Relaxed structures: H4Pb2CuO4Cl2

In H4Pb2CuO4Cl2, one Cl atom in 4 (1-fold site) was replaced by S, Se or Br. All runs used one cell of 26 atoms, in which the atoms and the lattice relaxed.

H4Pb2CuO4Cl2 (P4mm), spin-polarized, relaxed in HSE06 (VASP):
{"group": "P4mm", "cell": {"a": 5.897, "c": 5.59}, "sites": [["Cl", "1a", 0, 0, 0.4926], ["Cl", "1b", 0.5, 0.5, 0.4104], ["Cu", "1a", 0, 0, 0.0303], ["H", "4d", 0.2989, 0.2989, 0.1146], ["O", "4d", 0.2335, 0.2335, 0.9707], ["Pb", "2c", 0, 0.5, 0.7385]]}

S substituting for Cl (1-fold site) in H4Pb2CuO4Cl2 (P4mm), 1 in 4, spin-polarized, relaxed in HSE06 (VASP):
{"group": "I4mm", "cell": {"a": 8.364, "c": 10.865}, "sites": [["Cl", "2a", 0, 0, 0.7451], ["Cl", "4b", 0, 0.5, 0.209], ["Cu", "2a", 0, 0, 0.0152], ["Cu", "2a", 0, 0, 0.512], ["H", "8d", 0, 0.2948, 0.0618], ["H", "8d", 0, 0.2975, 0.5581], ["O", "8d", 0, 0.2313, 0.9869], ["O", "8d", 0, 0.2327, 0.4839], ["Pb", "8c", 0.2477, 0.2477, 0.3634], ["S", "2a", 0, 0, 0.2451]]}

S substituting for Cl (1-fold site) in H4Pb2CuO4Cl2 (P4mm), 1 in 4, spin-polarized, relaxed in PBEsol (VASP):
{"group": "I4mm", "cell": {"a": 8.28, "c": 10.442}, "sites": [["Cl", "2a", 0, 0, 0.7405], ["Cl", "4b", 0, 0.5, 0.2082], ["Cu", "2a", 0, 0, 0.0214], ["Cu", "2a", 0, 0, 0.5047], ["H", "8d", 0, 0.2987, 0.5641], ["H", "8d", 0, 0.3, 0.0645], ["O", "8d", 0, 0.2329, 0.9861], ["O", "8d", 0, 0.2359, 0.4834], ["Pb", "8c", 0.2474, 0.2474, 0.3564], ["S", "2a", 0, 0, 0.2501]]}

S substituting for Cl (1-fold site) in H4Pb2CuO4Cl2 (P4mm), 1 in 4, spin-polarized, relaxed in r2SCAN (VASP):
{"group": "I4mm", "cell": {"a": 8.345, "c": 10.577}, "sites": [["Cl", "2a", 0, 0, 0.7408], ["Cl", "4b", 0, 0.5, 0.2127], ["Cu", "2a", 0, 0, 0.0202], ["Cu", "2a", 0, 0, 0.5044], ["H", "8d", 0, 0.2952, 0.562], ["H", "8d", 0, 0.2965, 0.0634], ["O", "8d", 0, 0.2316, 0.9868], ["O", "8d", 0, 0.2342, 0.4834], ["Pb", "8c", 0.2476, 0.2476, 0.3577], ["S", "2a", 0, 0, 0.2477]]}

Se substituting for Cl (1-fold site) in H4Pb2CuO4Cl2 (P4mm), 1 in 4, spin-polarized, relaxed in HSE06 (VASP):
{"group": "I4mm", "cell": {"a": 8.385, "c": 11.064}, "sites": [["Cl", "2a", 0, 0, 0.7457], ["Cl", "4b", 0, 0.5, 0.2079], ["Cu", "2a", 0, 0, 0.0092], ["Cu", "2a", 0, 0, 0.5144], ["H", "8d", 0, 0.2927, 0.0603], ["H", "8d", 0, 0.2971, 0.5581], ["O", "8d", 0, 0.2314, 0.9858], ["O", "8d", 0, 0.2322, 0.4854], ["Pb", "8c", 0.2478, 0.2478, 0.366], ["Se", "2a", 0, 0, 0.2442]]}

Se substituting for Cl (1-fold site) in H4Pb2CuO4Cl2 (P4mm), 1 in 4, spin-polarized, relaxed in PBEsol (VASP):
{"group": "I4mm", "cell": {"a": 8.299, "c": 10.655}, "sites": [["Cl", "2a", 0, 0, 0.7428], ["Cl", "4b", 0, 0.5, 0.2062], ["Cu", "2a", 0, 0, 0.0131], ["Cu", "2a", 0, 0, 0.5095], ["H", "8d", 0, 0.2969, 0.0637], ["H", "8d", 0, 0.2994, 0.5634], ["O", "8d", 0, 0.2334, 0.985], ["O", "8d", 0, 0.235, 0.4851], ["Pb", "8c", 0.2474, 0.2474, 0.3597], ["Se", "2a", 0, 0, 0.2464]]}

Se substituting for Cl (1-fold site) in H4Pb2CuO4Cl2 (P4mm), 1 in 4, spin-polarized, relaxed in r2SCAN (VASP):
{"group": "I4mm", "cell": {"a": 8.364, "c": 10.79}, "sites": [["Cl", "2a", 0, 0, 0.743], ["Cl", "4b", 0, 0.5, 0.2115], ["Cu", "2a", 0, 0, 0.0118], ["Cu", "2a", 0, 0, 0.5095], ["H", "8d", 0, 0.2934, 0.0622], ["H", "8d", 0, 0.296, 0.5615], ["O", "8d", 0, 0.2321, 0.9853], ["O", "8d", 0, 0.2334, 0.4853], ["Pb", "8c", 0.2474, 0.2474, 0.3608], ["Se", "2a", 0, 0, 0.244]]}

Br substituting for Cl (1-fold site) in H4Pb2CuO4Cl2 (P4mm), 1 in 4, spin-polarized, relaxed in HSE06 (VASP):
{"group": "I4mm", "cell": {"a": 8.36, "c": 11.386}, "sites": [["Br", "2a", 0, 0, 0.2442], ["Cl", "2a", 0, 0, 0.7472], ["Cl", "4b", 0, 0.5, 0.2036], ["Cu", "2a", 0, 0, 0.0099], ["Cu", "2a", 0, 0, 0.5172], ["H", "8d", 0, 0.2966, 0.0561], ["H", "8d", 0, 0.2987, 0.5573], ["O", "8d", 0, 0.2329, 0.4869], ["O", "8d", 0, 0.2336, 0.9843], ["Pb", "8c", 0.2499, 0.2499, 0.3719]]}

Br substituting for Cl (1-fold site) in H4Pb2CuO4Cl2 (P4mm), 1 in 4, spin-polarized, relaxed in PBEsol (VASP):
{"group": "I4mm", "cell": {"a": 8.256, "c": 11.129}, "sites": [["Br", "2a", 0, 0, 0.2439], ["Cl", "2a", 0, 0, 0.7466], ["Cl", "4b", 0, 0.5, 0.2], ["Cu", "2a", 0, 0, 0.0106], ["Cu", "2a", 0, 0, 0.5175], ["H", "8d", 0, 0.3005, 0.0593], ["H", "8d", 0, 0.3025, 0.5601], ["O", "8d", 0, 0.2349, 0.4865], ["O", "8d", 0, 0.2357, 0.9844], ["Pb", "8c", 0.2499, 0.2499, 0.868]]}

Br substituting for Cl (1-fold site) in H4Pb2CuO4Cl2 (P4mm), 1 in 4, spin-polarized, relaxed in r2SCAN (VASP):
{"group": "I4mm", "cell": {"a": 8.321, "c": 11.24}, "sites": [["Br", "2a", 0, 0, 0.2427], ["Cl", "2a", 0, 0, 0.7457], ["Cl", "4b", 0, 0.5, 0.2068], ["Cu", "2a", 0, 0, 0.0096], ["Cu", "2a", 0, 0, 0.517], ["H", "8d", 0, 0.2973, 0.0576], ["H", "8d", 0, 0.2996, 0.5586], ["O", "8d", 0, 0.234, 0.4867], ["O", "8d", 0, 0.2347, 0.9842], ["Pb", "8c", 0.2499, 0.2499, 0.8687]]}
